Relaxed structures: BaRh2As2

One point defect at a time was put into BaRh2As2: As vacancy; Ba vacancy; N interstitial. The perfect cell has 25 atoms. Its lattice was held, and the atoms relaxed.

A neutral As vacancy in BaRh2As2 (I4/mmm), 25-atom cell, relaxed in PBEsol (Quantum ESPRESSO):
{"group": "I4", "cell": {"a": 9.003, "c": 12.819}, "sites": [["As", "2a", 0, 0, 0.4383], ["As", "8c", 0.0976, 0.2989, 0.9463], ["As", "8c", 0.1082, 0.3003, 0.6548], ["Ba", "2a", 0, 0, 0.7969], ["Ba", "8c", 0.1011, 0.3013, 0.302], ["Rh", "4b", 0, 0.5, 0.0524], ["Rh", "8c", 0.0949, 0.7989, 0.5485], ["Rh", "8c", 0.1002, 0.8038, 0.0489]]}

A neutral Ba vacancy in BaRh2As2 (I4/mmm), 25-atom cell, relaxed in PBEsol (Quantum ESPRESSO):
{"group": "I4/m", "cell": {"a": 9.003, "c": 12.819}, "sites": [["As", "4e", 0, 0, 0.3644], ["As", "16i", 0.0996, 0.2987, 0.1446], ["Ba", "8h", 0.1166, 0.3085, 0.5], ["Rh", "4d", 0, 0.5, 0.25], ["Rh", "16i", 0.0992, 0.8014, 0.2525]]}

A neutral N interstitial in BaRh2As2 (I4/mmm), 25-atom cell, relaxed in PBEsol (Quantum ESPRESSO):
26
Lattice="-4.0261 -8.0523 0 8.0523 -4.0261 0 -2.0131 6.0392 6.4097" pbc="T T T"
Ba 4 -8.136 0.049
Ba -0.058 -4.239 0.049
Ba 7.99 -3.966 0.036
Ba 0.032 -8.089 0.098
Ba 4.036 -4.136 0.07
As 2.013 -2.128 1.824
As -2.055 -6.137 1.876
As 2.001 -6.144 1.903
As 6.007 -2.06 1.895
As -2.04 -2.043 1.85
Rh -1.984 -4.083 3.123
Rh -0.048 -6.113 3.249
Rh 1.972 -4.12 3.247
Rh -0.017 -2.075 3.203
Rh 1.968 -0.11 3.182
Rh 2.005 -8.133 3.293
Rh 4.022 -6.162 3.269
Rh 3.984 -2.113 3.259
Rh -2.015 -0.053 3.257
Rh -0.013 1.988 3.281
As -0.055 -4.071 4.594
As 3.999 -4.141 4.585
As 0.01 -0.064 4.607
As 3.924 -0.085 4.579
As -3.858 -4.093 4.773
N -1.597 3.945 5.357
